Relaxed structures: PtNi4Al5

In PtNi4Al5, every Al atom was replaced by Si, Ti or Cu. Each began in the structure of PtNi4Al5, and the atoms and the lattice relaxed within its symmetry.

PtNi4Al5 (P4/mmm), relaxed in rev-vdW-DF2 (VASP):
{"group": "P4/mmm", "cell": {"a": 2.905, "c": 14.756}, "sites": [["Al", "1c", 0.5, 0.5, 0], ["Al", "2h", 0.5, 0.5, 0.1932], ["Al", "2h", 0.5, 0.5, 0.3856], ["Ni", "2g", 0, 0, 0.0959], ["Ni", "2g", 0, 0, 0.2896], ["Pt", "1b", 0, 0, 0.5]]}

PtNi4Al5 (P4/mmm), relaxed in r2SCAN (VASP):
{"group": "P4/mmm", "cell": {"a": 2.889, "c": 14.68}, "sites": [["Al", "1c", 0.5, 0.5, 0], ["Al", "2h", 0.5, 0.5, 0.1931], ["Al", "2h", 0.5, 0.5, 0.3853], ["Ni", "2g", 0, 0, 0.0958], ["Ni", "2g", 0, 0, 0.2893], ["Pt", "1b", 0, 0, 0.5]]}

PtNi4Al5 (P4/mmm), relaxed in PBE (CP2K):
{"group": "P4/mmm", "cell": {"a": 2.921, "c": 14.809}, "sites": [["Al", "1c", 0.5, 0.5, 0], ["Al", "2h", 0.5, 0.5, 0.1934], ["Al", "2h", 0.5, 0.5, 0.3861], ["Ni", "2g", 0, 0, 0.0961], ["Ni", "2g", 0, 0, 0.2899], ["Pt", "1b", 0, 0, 0.5]]}

PtNi4Si5 (P4/mmm), unstable to distortion according to a learned potential, relaxed in rev-vdW-DF2 (VASP):
{"group": "P4/mmm", "cell": {"a": 2.85, "c": 14.719}, "sites": [["Ni", "2g", 0, 0, 0.0952], ["Ni", "2g", 0, 0, 0.2823], ["Pt", "1b", 0, 0, 0.5], ["Si", "1c", 0.5, 0.5, 0], ["Si", "2h", 0.5, 0.5, 0.1888], ["Si", "2h", 0.5, 0.5, 0.3813]]}

PtNi4Si5 (P4/mmm), unstable to distortion according to a learned potential, relaxed in PBE (CP2K):
{"group": "P4/mmm", "cell": {"a": 2.892, "c": 14.466}, "sites": [["Ni", "2g", 0, 0, 0.0962], ["Ni", "2g", 0, 0, 0.2823], ["Pt", "1b", 0, 0, 0.5], ["Si", "1c", 0.5, 0.5, 0], ["Si", "2h", 0.5, 0.5, 0.1898], ["Si", "2h", 0.5, 0.5, 0.3824]]}

PtNi4Cu5 (P4/mmm), spin-polarized, unstable to distortion according to a learned potential, relaxed in rev-vdW-DF2 (VASP):
{"group": "P4/mmm", "cell": {"a": 2.906, "c": 13.804}, "sites": [["Cu", "1c", 0.5, 0.5, 0], ["Cu", "2h", 0.5, 0.5, 0.1918], ["Cu", "2h", 0.5, 0.5, 0.3837], ["Ni", "2g", 0, 0, 0.0959], ["Ni", "2g", 0, 0, 0.2873], ["Pt", "1b", 0, 0, 0.5]]}

PtNi4Cu5 (P4/mmm), spin-polarized, unstable to distortion according to a learned potential, relaxed in r2SCAN (VASP):
{"group": "P4/mmm", "cell": {"a": 2.906, "c": 13.605}, "sites": [["Cu", "1c", 0.5, 0.5, 0], ["Cu", "2h", 0.5, 0.5, 0.1917], ["Cu", "2h", 0.5, 0.5, 0.3834], ["Ni", "2g", 0, 0, 0.0959], ["Ni", "2g", 0, 0, 0.287], ["Pt", "1b", 0, 0, 0.5]]}

PtNi4Ti5 (P4/mmm), held on the lattice of PtNi4Al5, relaxed in PBEsol (GPAW):
{"group": "P4/mmm", "cell": {"a": 2.891, "c": 14.713}, "sites": [["Ni", "2g", 0, 0, 0.0955], ["Ni", "2g", 0, 0, 0.2862], ["Pt", "1b", 0, 0, 0.5], ["Ti", "1c", 0.5, 0.5, 0], ["Ti", "2h", 0.5, 0.5, 0.1922], ["Ti", "2h", 0.5, 0.5, 0.3854]]}

PtNi4Ti5 (P4/mmm), held on the lattice of PtNi4Al5, relaxed in rev-vdW-DF2 (VASP):
{"group": "P4/mmm", "cell": {"a": 2.905, "c": 14.756}, "sites": [["Ni", "2g", 0, 0, 0.0953], ["Ni", "2g", 0, 0, 0.2861], ["Pt", "1b", 0, 0, 0.5], ["Ti", "1c", 0.5, 0.5, 0], ["Ti", "2h", 0.5, 0.5, 0.1922], ["Ti", "2h", 0.5, 0.5, 0.3853]]}

PtNi4Ti5 (P4/mmm), held on the lattice of PtNi4Al5, relaxed in PBE (CP2K):
{"group": "P4/mmm", "cell": {"a": 2.921, "c": 14.809}, "sites": [["Ni", "2g", 0, 0, 0.0955], ["Ni", "2g", 0, 0, 0.2868], ["Pt", "1b", 0, 0, 0.5], ["Ti", "1c", 0.5, 0.5, 0], ["Ti", "2h", 0.5, 0.5, 0.1925], ["Ti", "2h", 0.5, 0.5, 0.3857]]}
